Relaxed structures: Hf4TiSSe9

One point defect at a time was put into a sheet of Hf4TiSSe9: Hf vacancy (site 1 of 4); Ti-on-Hf antisite (site 2 of 4). The perfect cell has 30 atoms. Its lattice was held, and the atoms relaxed.

A sheet of Hf4TiSSe9, relaxed in r2SCAN:
30
Lattice="16.2034 0.0013 0 -0.8595 7.4117 0 0 0 16.2107" pbc="T T F"
Se 10.614 1.224 6.481
Se 13.667 3.452 6.509
Se 10.184 4.93 6.481
Se 13.238 7.157 6.509
Se 0.939 1.975 6.55
Se 7.109 2.68 6.593
Se 0.509 5.681 6.55
Se 6.68 6.386 6.593
S 4.332 0.507 6.806
S 3.902 4.213 6.806
Hf 9.31 2.951 8.043
Hf 8.88 6.657 8.043
Hf 0.041 0.001 8.101
Ti 6.352 0.85 8.129
Hf 12.774 1.481 8.054
Hf -0.388 3.707 8.101
Ti 5.923 4.556 8.129
Hf 12.344 5.186 8.054
Hf 3.068 2.232 8.155
Hf 2.638 5.938 8.155
Se 8.452 0.981 9.608
Se 14.914 1.717 9.639
Se 11.468 3.194 9.615
Se 8.023 4.687 9.608
Se 14.485 5.423 9.639
Se 11.038 6.899 9.615
Se 2.152 0.246 9.719
Se 5.221 2.46 9.681
Se 1.722 3.952 9.719
Se 4.791 6.166 9.681

A sheet of Hf4TiSSe9, relaxed in PBEsol:
30
Lattice="15.9123 -0.0022 0 -0.8457 7.2923 0 0 0 16.2107" pbc="T T F"
Se 10.427 1.209 6.465
Se 0.921 1.942 6.533
Se 13.421 3.389 6.499
Se 10.004 4.855 6.465
Se 0.498 5.588 6.533
Se 12.998 7.035 6.499
Se 6.982 2.627 6.566
Se 6.559 6.273 6.566
S 4.252 0.501 6.781
S 3.829 4.147 6.781
Hf 9.137 2.89 8.043
Hf 8.714 6.536 8.043
Hf 0.041 0.008 8.105
Ti 6.236 0.834 8.115
Hf 12.539 1.467 8.063
Hf -0.382 3.654 8.105
Ti 5.813 4.48 8.115
Hf 12.116 5.113 8.063
Hf 3.017 2.197 8.151
Hf 2.594 5.843 8.151
Se 8.295 0.966 9.625
Se 11.255 3.131 9.643
Se 7.872 4.612 9.625
Se 10.833 6.777 9.643
Se 2.117 0.248 9.739
Se 14.649 1.685 9.665
Se 5.137 2.414 9.689
Se 1.695 3.894 9.739
Se 14.226 5.331 9.665
Se 4.715 6.06 9.689

A neutral Hf vacancy (site 1 of 4) in a sheet of Hf4TiSSe9, 30-atom cell, spin-polarized, relaxed in r2SCAN (doubtful: the cell, or its vacuum, may be too small for this result):
29
Lattice="16.2034 0.0013 0 -0.8595 7.4117 0 0 0 16.2107" pbc="T T F"
Se 7.206 2.704 6.362
Se 6.783 6.426 6.364
Se 10.713 1.234 6.489
Se 10.246 4.955 6.471
Se 0.371 5.677 6.622
S 4.337 0.531 6.686
Se 13.69 3.448 6.657
S 3.919 4.183 6.677
Se 13.258 7.189 6.658
Se 1.196 2.018 7.212
Ti 6.297 0.724 7.814
Ti 5.87 4.434 7.804
Hf 9.282 2.959 7.945
Hf 2.744 5.95 7.853
Hf 8.83 6.657 7.974
Hf 12.757 1.477 8.22
Hf 12.35 5.188 8.152
Hf 0.038 0.016 8.279
Hf -0.389 3.701 8.279
Se 5.297 2.492 9.362
Se 4.876 6.193 9.428
Se 8.383 0.998 9.503
Se 7.958 4.659 9.501
Se 11.361 3.202 9.667
Se 10.926 6.889 9.673
Se 14.862 1.725 9.84
Se 14.358 5.422 9.812
Se 1.601 4.614 9.959
Se 1.327 6.998 9.958

A neutral Hf vacancy (site 1 of 4) in a sheet of Hf4TiSSe9, 30-atom cell, spin-polarized, relaxed in PBEsol (doubtful: the cell, or its vacuum, may be too small for this result):
29
Lattice="15.9123 -0.0022 0 -0.8457 7.2923 0 0 0 16.2107" pbc="T T F"
Se 7.08 2.656 6.349
Se 6.646 6.32 6.352
Se 10.515 1.211 6.479
Se 10.054 4.876 6.462
S 4.253 0.531 6.645
Se 13.433 3.386 6.643
S 3.843 4.101 6.642
Se 0.334 5.583 6.592
Se 13.008 7.07 6.641
Se 1.273 1.997 7.283
Ti 6.176 0.725 7.822
Ti 5.763 4.342 7.81
Hf 2.683 5.852 7.816
Hf 9.114 2.91 7.953
Hf 8.648 6.548 7.978
Hf 12.521 1.446 8.229
Hf 12.118 5.102 8.156
Hf 0.034 0.016 8.279
Hf -0.386 3.641 8.278
Se 5.233 2.455 9.376
Se 4.786 6.092 9.429
Se 8.225 0.984 9.534
Se 7.805 4.583 9.531
Se 11.147 3.15 9.696
Se 10.716 6.766 9.698
Se 14.113 5.332 9.833
Se 14.587 1.693 9.854
Se 1.596 4.522 9.931
Se 1.321 6.91 9.931

A neutral Ti-on-Hf antisite (site 2 of 4) in a sheet of Hf4TiSSe9, 30-atom cell, relaxed in r2SCAN:
30
Lattice="16.2034 0.0013 0 -0.8595 7.4117 0 0 0 16.2107" pbc="T T F"
Se 10.568 1.272 6.512
Se 13.656 3.452 6.512
Se 10.145 4.873 6.512
Se 13.217 7.15 6.511
Se 0.933 1.976 6.558
Se 7.201 2.7 6.625
Se 0.512 5.681 6.559
Se 6.678 6.385 6.599
S 4.347 0.512 6.806
S 3.928 4.215 6.813
Hf 12.738 1.485 8.045
Hf 8.884 6.644 8.03
Hf 0.024 0.003 8.102
Ti 6.41 0.862 8.093
Ti 9.303 2.941 8.051
Hf -0.394 3.703 8.11
Hf 12.318 5.173 8.05
Hf 3.083 2.233 8.152
Ti 5.921 4.554 8.179
Hf 2.641 5.944 8.152
Se 8.482 1.043 9.568
Se 14.897 1.714 9.637
Se 11.394 3.18 9.579
Se 8.076 4.637 9.572
Se 14.463 5.42 9.638
Se 11.023 6.899 9.613
Se 2.157 0.244 9.712
Se 5.238 2.461 9.674
Se 1.726 3.956 9.714
Se 4.814 6.178 9.69

A neutral Ti-on-Hf antisite (site 2 of 4) in a sheet of Hf4TiSSe9, 30-atom cell, relaxed in PBEsol:
30
Lattice="15.9123 -0.0022 0 -0.8457 7.2923 0 0 0 16.2107" pbc="T T F"
Se 10.379 1.255 6.508
Se 0.902 1.954 6.541
Se 13.394 3.402 6.509
Se 9.949 4.81 6.505
Se 0.502 5.583 6.535
Se 12.981 7.024 6.508
Se 7.093 2.629 6.586
Se 6.559 6.281 6.566
S 4.262 0.51 6.764
S 3.867 4.143 6.77
Hf 8.736 6.503 8.046
Hf 0.007 0.016 8.103
Ti 6.316 0.8 8.077
Hf 12.476 1.484 8.063
Hf 3.059 2.181 8.144
Ti 9.095 2.878 8.052
Hf -0.37 3.638 8.121
Ti 5.797 4.472 8.149
Hf 12.106 5.092 8.077
Hf 2.583 5.85 8.127
Se 8.301 1.047 9.594
Se 11.19 3.12 9.618
Se 7.932 4.557 9.599
Se 2.142 0.241 9.724
Se 14.644 1.684 9.668
Se 5.153 2.429 9.673
Se 1.698 3.916 9.729
Se 14.198 5.345 9.672
Se 4.753 6.071 9.684
Se 10.806 6.792 9.656
